Monoclinic YCo2Au2As2 from first principles

The starting structure is that of YNi4As2 (P4_2/mnm), with Ni replaced by equal parts of Co and Au in one ordered arrangement.

Method
Structure relaxed by PBEsol in a DFT program. Also run on that structure: r2SCAN. Relaxed separately: the machine-learned potential PET-OMat-S.

Computing times, on virtual CPUs of a shared Intel Xeon (Granite Rapids) server
Method | k-points | One run
PBEsol | 4×9×5 | 3.3 min on 16 CPUs
r2SCAN | 4×9×5 | 5.6 min on 8 CPUs
PET-OMat-S | n/a | under 1 s on 1 CPU
One run is the wall time to compute the 14-atom cell from scratch, at fixed geometry with those k-points, plus any analysis of its bands, orbitals and charges, which differs between methods.

The density of states is a broadened average over interpolated bands, and can be 20% or more from the value at the Fermi level itself. The spins were started parallel, and another order may lie lower.

Properties
Formation energy (eV/atom): PBEsol gives −0.349, PET-OMat-S gives −0.317
Spin moment per atom (μB): PBEsol gives 0.02, r2SCAN gives 0.33
Volume per atom (Å³): PBEsol gives 16.35, PET-OMat-S gives 17.22
Bulk modulus (GPa): PET-OMat-S gives 99
Density of states within 0.4 eV of E_F (states/eV per atom): PBEsol gives 0.73, r2SCAN gives 0.54

It has no band gap in PBEsol, and the states at the Fermi level are mainly Co d.

Stability
At 0 K, PET-OMat-S finds a vibration that is very soft or unstable.

Structure
The crystal is monoclinic, Pm (No. 6), with a = 7.435 Å, b = 3.731 Å, c = 8.300 Å, β = 96.1°. Its sites are Co 1b (0.862, 1/2, 0.601), 1b (0.358, 1/2, 0.200), 1b (0.623, 1/2, 0.801), 1a (0.110, 0, 0.687); As 1b (0.311, 1/2, 0.729), 1b (0.657, 1/2, 0.264), 1a (0.184, 0, 0.206), 1a (0.796, 0, 0.739); Y 1a (0.480, 0, 0.498), 1b (0.023, 1/2, 0.957); Au 1b (0.145, 1/2, 0.441), 1a (0.723, 0, 0.041), 1a (0.366, 0, 0.955), 1a (0.863, 0, 0.380).